Trigonal Ga3Al4P6Sb from first principles

The starting structure is that of AlP (F-43m), with 1/7 of the P replaced by Sb and 3/7 of the Al replaced by Ga in one ordered arrangement.

Method
The geometry is from r2SCAN (500 eV cutoff) under symmetry constraints. Single-point runs followed with the hybrid HSE06.

Computing times, on virtual CPUs of a shared Intel Xeon server
Method | k-points | One run
r2SCAN | 9×9×9 | 3.5 min on 2 CPUs
r2SCAN+rVV10 | 9×9×9 | 2.1 min on 2 CPUs
HSEsol+SOC | 5×5×5 | 6.3 min on 16 CPUs
HSE06 | 9×9×9 | 3.6 min on 16 CPUs
One run is the wall time to compute the 14-atom cell from scratch, at fixed geometry with those k-points, plus any analysis of its bands, orbitals and charges, which differs between methods.

Spin-orbit coupling is left out of the properties listed below, though the crystal holds Sb. The formation energy's elemental references include orthorhombic P. For the thermal conductivity, force constants were fitted to randomly displaced supercells, with k-meshes of their own, for the phonons' Boltzmann equation with three-phonon, four-phonon and isotope scattering. The crystal is perfect, ordered and at its 0 K volume, and conduction and scattering by electrons are left out. With r2SCAN or PBEsol, half of about 90 measured crystals came within a fifth and nine in ten within a factor of 2, not counting the softest and most anharmonic, for which no value is given. Where a gap was too narrow for Born charges, long-range dipole forces are left out, which in tests changed a value by up to about 10%. A random alloy can conduct several times less than an ordered one, and tens of times less if its masses differ widely. A learned potential lacks long-range dipole forces, and is typically 10 to 25% from DFT.

Structure
The crystal is trigonal, R3m (No. 160, hexagonal axes), with a = 3.932 Å, c = 67.574 Å. Its sites are Al 3a (0, 0, 0.0025), 3a (0, 0, 0.5676), 3a (0, 0, 0.8545), 3a (0, 0, 0.7156); P 3a (0, 0, 0.3247), 3a (0, 0, 0.8897), 3a (0, 0, 0.1766), 3a (0, 0, 0.4636), 3a (0, 0, 0.7507), 3a (0, 0, 0.0377); Ga 3a (0, 0, 0.2899), 3a (0, 0, 0.1415), 3a (0, 0, 0.4286); Sb 3a (0, 0, 0.6069).

Properties
Property | Method and value
Band gap (eV) | r2SCAN gives 0.18, HSE06 gives 0.44
Formation energy (eV/atom) | r2SCAN gives −0.562
Volume per atom (Å³) | r2SCAN gives 21.54
Mean lattice thermal conductivity at 300 K (W/(m K)) | r2SCAN gives 30.4

PBEsol in a DFT program disagrees on the formation energy, giving −0.421 eV/atom.

Stability
At 0 K, r2SCAN finds no imaginary vibration at the zone centre.